AgAuTl2O4 (P-6m2)

AgAuTl2O4 was derived from AgAuIn2O4 (P-6m2; itself made from AgAlO2 by substitution) by replacing In by Y, then replacing Y by Tl.

The geometry is from PBEsol (our DFT code, 420 eV cutoff) under symmetry constraints. Single-point runs followed with r2SCAN (VASP). Values from the machine-learned potential SevenNet-0 follow a separate relaxation.

Computing times, on virtual CPUs of a shared Intel Xeon (Granite Rapids) server
Method | k-points | One run
PBEsol (our DFT code) | 13×13×3 | 88 s on 1 CPU
r2SCAN (VASP) | 13×13×3 | not given
HSE03 (our DFT code) | 7×7×2 | 2.1 min on 2 CPUs
SevenNet-0 | n/a | under 1 s on 1 CPU
One run is the wall time to compute the 8-atom cell from scratch, at fixed geometry with those k-points, plus any analysis of its bands, orbitals and charges, which differs between methods.

The density of states is a broadened average over interpolated bands, and can be 20% or more from the value at the Fermi level itself. The orbitals' densities at the program's own Fermi level add up to more than the PBEsol density of states. Two such values in three are over 10% too low, and some by half.

data_AgAuTl2O4
_symmetry_space_group_name_H-M 'P-6m2'
_symmetry_Int_Tables_number 187
_cell_length_a 3.441
_cell_length_b 3.441
_cell_length_c 12.611
_cell_angle_alpha 90
_cell_angle_beta 90
_cell_angle_gamma 120
loop_
_atom_site_label
_atom_site_fract_x
_atom_site_fract_y
_atom_site_fract_z
O1 0.3333 0.6667 0.1588
O2 0.6667 0.3333 0.3372
Ag1 0.6667 0.3333 0.5
Tl1 0 0 0.2491
Au1 0.3333 0.6667 0

Property | PBEsol | SevenNet-0 | r2SCAN
Formation energy (eV/atom) | −0.453 | −0.505 | n/a
Volume per atom (Å³) | 16.16 | 17.13 | n/a
Bulk modulus (GPa) | n/a | 88 | n/a
Density of states within 0.4 eV of E_F (states/eV per atom) | 0.17 | n/a | 0.13

It has no band gap in PBEsol.

At 0 K, SevenNet-0 finds no imaginary vibration in a supercell of 32 atoms.